Relaxed structures: Zr4C3N

One point defect at a time was put into Zr4C3N: C vacancy; C-on-N antisite; Zr vacancy (next to 6 C). The perfect cell has 32 atoms. Its lattice was held, and the atoms relaxed.

A neutral C vacancy in Zr4C3N (Pm-3m), 32-atom cell, relaxed in PBE (VASP):
{"group": "I4/mmm", "cell": {"a": 9.364, "c": 9.364}, "sites": [["C", "2b", 0, 0, 0.5], ["C", "4c", 0, 0.5, 0], ["C", "16n", 0, 0.2487, 0.2479], ["N", "8h", 0.2487, 0.2487, 0], ["Zr", "4d", 0, 0.5, 0.25], ["Zr", "4e", 0, 0, 0.2586], ["Zr", "8f", 0.25, 0.25, 0.25], ["Zr", "8i", 0, 0.2597, 0], ["Zr", "8j", 0, 0.2496, 0.5]]}

A neutral C-on-N antisite in Zr4C3N (Pm-3m), 32-atom cell, relaxed in PBE (VASP):
{"group": "Im-3m", "cell": {"a": 9.364}, "sites": [["C", "2a", 0, 0, 0], ["C", "24h", 0, 0.2507, 0.2507], ["N", "6b", 0, 0, 0.5], ["Zr", "8c", 0.25, 0.25, 0.25], ["Zr", "12d", 0, 0.25, 0.5], ["Zr", "12e", 0, 0, 0.2494]]}

A neutral Zr vacancy (next to 6 C) in Zr4C3N (Pm-3m), 32-atom cell, relaxed in PBE (VASP):
{"group": "Im-3m", "cell": {"a": 9.364}, "sites": [["C", "12d", 0, 0.25, 0.5], ["C", "12e", 0, 0, 0.2585], ["N", "8c", 0.25, 0.25, 0.25], ["Zr", "6b", 0, 0, 0.5], ["Zr", "24h", 0, 0.2478, 0.2478]]}
